Relaxed structures: Ti5AlSiC3

One point defect at a time was put into Ti5AlSiC3: C vacancy (site 1 of 3); Al-on-Si antisite. The perfect cell has 40 atoms. Its lattice was held, and the atoms relaxed.

A neutral C vacancy (site 1 of 3) in Ti5AlSiC3 (R3m), 40-atom cell, relaxed in PBEsol (VASP):
{"group": "R3m", "cell": {"a": 6.082, "c": 46.821}, "sites": [["Al", "3a", 0, 0, 0.0971], ["Al", "9b", 0.0016, 0.5008, 0.0968], ["C", "3a", 0, 0, 0.5027], ["C", "3a", 0, 0, 0.6377], ["C", "9b", 0.0001, 0.5001, 0.5026], ["C", "9b", 0.0012, 0.5006, 0.3588], ["C", "9b", 0.1674, 0.3348, 0.9713], ["Si", "3a", 0, 0, 0.9039], ["Si", "9b", 0.0026, 0.5013, 0.9041], ["Ti", "3a", 0, 0, 0.1941], ["Ti", "3a", 0, 0, 0.281], ["Ti", "3a", 0, 0, 0.7152], ["Ti", "3a", 0, 0, 0.8119], ["Ti", "3a", 0, 0, 0.9981], ["Ti", "9b", 0.0001, 0.5, 0.1942], ["Ti", "9b", 0.0081, 0.5041, 0.7158], ["Ti", "9b", 0.1667, 0.3334, 0.1451], ["Ti", "9b", 0.1677, 0.3353, 0.6138], ["Ti", "9b", 0.1719, 0.3438, 0.3307]]}

A neutral Al-on-Si antisite in Ti5AlSiC3 (R3m), 40-atom cell, relaxed in PBEsol (VASP):
{"group": "R3m", "cell": {"a": 6.082, "c": 46.821}, "sites": [["Al", "3a", 0, 0, 0.0967], ["Al", "3a", 0, 0, 0.904], ["Al", "9b", 0.1668, 0.3337, 0.4301], ["C", "3a", 0, 0, 0.3592], ["C", "3a", 0, 0, 0.5017], ["C", "3a", 0, 0, 0.6384], ["C", "9b", 0.1668, 0.3335, 0.6925], ["C", "9b", 0.1672, 0.3344, 0.8355], ["C", "9b", 0.1672, 0.3345, 0.9714], ["Si", "9b", 0.1713, 0.3425, 0.2375], ["Ti", "3a", 0, 0, 0.1941], ["Ti", "3a", 0, 0, 0.2808], ["Ti", "3a", 0, 0, 0.7152], ["Ti", "3a", 0, 0, 0.8114], ["Ti", "3a", 0, 0, 0.9984], ["Ti", "9b", 0, 0.5, 0.7153], ["Ti", "9b", 0.0011, 0.5005, 0.9985], ["Ti", "9b", 0.0014, 0.5007, 0.8112], ["Ti", "9b", 0.002, 0.501, 0.2818], ["Ti", "9b", 0.0024, 0.5012, 0.1931]]}
